Relaxed structures: Ge3N4

One point defect at a time was put into Ge3N4: N vacancy; Ge vacancy; Ge interstitial. The perfect cell has 28 atoms. Its lattice was held, and the atoms relaxed.

Ge3N4 (I-43d), relaxed in PBEsol (GPAW):
{"group": "I-43d", "cell": {"a": 6.837}, "sites": [["Ge", "12b", 0, 0.25, 0.875], ["N", "16c", 0.0241, 0.0241, 0.0241]]}

A neutral N vacancy in Ge3N4 (I-43d), 28-atom cell, spin-polarized, relaxed in PBEsol (GPAW):
{"group": "R3", "cell": {"a": 9.67, "c": 11.843}, "sites": [["Ge", "9b", 0.1638, 0.4572, 0.2082], ["Ge", "9b", 0.1646, 0.7068, 0.9592], ["Ge", "9b", 0.1666, 0.4579, 0.7078], ["Ge", "9b", 0.1749, 0.7047, 0.4568], ["N", "3a", 0, 0, 0.0169], ["N", "3a", 0, 0, 0.2777], ["N", "3a", 0, 0, 0.536], ["N", "9b", 0.1482, 0.7959, 0.8245], ["N", "9b", 0.1495, 0.3499, 0.0749], ["N", "9b", 0.1526, 0.8012, 0.3256], ["N", "9b", 0.1538, 0.3519, 0.5742]]}

A neutral Ge vacancy in Ge3N4 (I-43d), 28-atom cell, spin-polarized, relaxed in PBEsol (GPAW):
{"group": "P-4", "cell": {"a": 6.837, "c": 6.837}, "sites": [["Ge", "1a", 0, 0, 0], ["Ge", "2g", 0, 0.5, 0.749], ["Ge", "4h", 0.1247, 0.7427, 0.3721], ["Ge", "4h", 0.252, 0.3779, 0.1301], ["N", "4h", 0.0321, 0.2192, 0.1519], ["N", "4h", 0.0345, 0.2801, 0.5929], ["N", "4h", 0.2319, 0.5162, 0.8936], ["N", "4h", 0.2674, 0.5153, 0.3609]]}

A neutral Ge interstitial in Ge3N4 (I-43d), 28-atom cell, relaxed in PBEsol (GPAW):
29
Lattice="-6.8374 0 0 0 -6.8374 0 0 0 6.8374" pbc="T T T"
N -0.227 -3.407 0.045
Ge -1.816 -2.443 0.028
Ge -2.998 -5.225 0.639
N -5.015 -1.576 1.531
Ge -6.204 -3.012 1.631
N -1.768 -1.467 1.583
Ge -0.465 -6.735 1.817
N -1.567 -5.259 1.79
Ge -4.559 -4.443 1.997
N -5.588 -5.91 2.06
Ge -3.389 -1.586 2.474
N -0.2 -3.257 3.287
Ge -1.694 -4.295 3.357
N -3.43 -3.393 3.363
N -3.504 -0.108 3.567
N -0.132 -0.305 3.657
Ge -5.271 -6.379 3.774
Ge -0.077 -1.897 4.494
N -1.6 -5.172 4.992
Ge -2.374 -0.024 5.01
N -5.291 -4.982 5.052
Ge -4.258 -3.43 5.114
N -1.76 -1.739 5.199
N -5.224 -1.843 5.273
Ge -0.035 -5.053 6.008
N -3.423 -6.73 6.544
N -3.241 -3.559 6.625
N -6.808 -6.769 6.764
Ge -5.08 -0.675 6.774
